Computed properties of TaMoW2N4 (Pmm2)

TaMoW2N4 was built from TaNbW2N4 (Pmm2; itself made from NbN by substitution) by replacing Nb by Ti, then replacing Ti by Mo.

Method
Structure relaxed by r2SCAN in the program VASP. Relaxed separately: PBEsol (VASP) and the machine-learned potential PET-OMAD-S.

Computing times, on virtual CPUs of a shared server
Method | k-points | One run
r2SCAN (VASP) | 14×7×8 | 3.6 min on 2 CPUs
PBEsol (VASP) | 14×7×8 | 3.2 min on 1 CPU
LAK (VASP) | 14×7×8 | 4.6 min on 2 CPUs
PET-OMAD-S | n/a | under 1 s on 1 CPU
One run is the wall time to compute the 8-atom cell from scratch, at fixed geometry with those k-points, plus any analysis of its bands, orbitals and charges, which differs between methods.

The density of states is a broadened average over interpolated bands, and can be 20% or more from the value at the Fermi level itself.

Properties
Property | r2SCAN | PBEsol | PET-OMAD-S
Formation energy (eV/atom) | −0.536 | −0.627 | −0.637
Volume per atom (Å³) | 10.37 | 10.20 | 10.19
Bulk modulus (GPa) | n/a | n/a | 345
Density of states at E_F (states/eV per atom) | 0.42 | 0.45 | n/a

It has no band gap in r2SCAN, and the states at the Fermi level are mainly W d and Mo d.

Stability
At 0 K, PET-OMAD-S finds no imaginary vibration in a supercell of 32 atoms.

Structure
The crystal is orthorhombic (Pmm2). Its primitive cell in extended XYZ format, in Å:
8
Lattice="2.8867 0 0 0 5.7543 0 0 0 4.9964" pbc="T T T"
N 1.443 4.298 0.856
N 1.443 1.457 0.856
N 0 4.292 3.307
N 0 1.463 3.307
Mo 1.443 0 4.218
Ta 1.443 2.877 4.159
W 0 2.877 1.664
W 0 0 1.619